Crystal record: BaLaCuSe3 (P21/m)

BaLaCuSe3 was modelled from BaLaCuS3 (P21/m) by replacing S by Se.

How was it computed?
We optimised the atoms and lattice with plane-wave HSE06 in VASP, keeping the symmetry. For comparison we relaxed it with r2SCAN (VASP), the machine-learned potential PET-MAD-S 1.6 and PBEsol (VASP).

Computing times, on virtual CPUs of a shared AMD EPYC server
Method | k-points | One run
HSE06 (VASP) | 2×4×2 | 21 min on 16 CPUs
PBEsol (VASP) | 3×7×3 | 4.1 min on 6 CPUs
r2SCAN (VASP) | 3×7×3 | 5.6 min on 16 CPUs
PET-MAD-S 1.6 | n/a | under 1 s on 1 CPU
One run is the wall time to compute the 12-atom cell from scratch, at fixed geometry with those k-points, plus any analysis of its bands, orbitals and charges, which differs between methods. Semilocal runs correct the energies, forces and stresses of HSE06 (VASP) for a coarse k-mesh, and a single run's time leaves them out.

The HSE06 k-mesh is coarse, which can put its gap about 0.1 eV off.

What does the calculation predict?
Property | Method and value
Band gap (eV) | HSE06 gives 1.66, r2SCAN gives 0.99, PBEsol gives 0.68
Formation energy (eV/atom) | HSE06 gives −1.846, r2SCAN gives −1.855, PET-MAD-S 1.6 gives −1.861, PBEsol gives −1.599
Volume per atom (Å³) | HSE06 gives 29.41, r2SCAN gives 29.43, PET-MAD-S 1.6 gives 29.38, PBEsol gives 28.18
Bulk modulus (GPa) | PET-MAD-S 1.6 gives 43
Harmonic-mean electron mass (m_e) | r2SCAN gives 0.568, PBEsol gives 0.594
Harmonic-mean hole mass (m_e) | r2SCAN gives 1.36, PBEsol gives 1.22

In HSE06 the valence edge is mainly Cu d and Se p.

What is known of its stability?
At 0 K, PET-MAD-S 1.6 finds no imaginary vibration in a supercell of 48 atoms.

Where are the atoms?
The crystal is monoclinic, P21/m (No. 11), with a = 9.097 Å, b = 4.277 Å, c = 9.294 Å, β = 102.6°. Its sites are Se 2e (0.890, 1/4, 0.138), 2e (0.433, 1/4, 0.164), 2e (0.198, 1/4, 0.509); Cu 2e (0.082, 3/4, 0.589); Ba 2e (0.178, 3/4, 0.236); La 2e (0.331, 1/4, 0.828). La has 6 Se at 2.94 to 3.06 Å.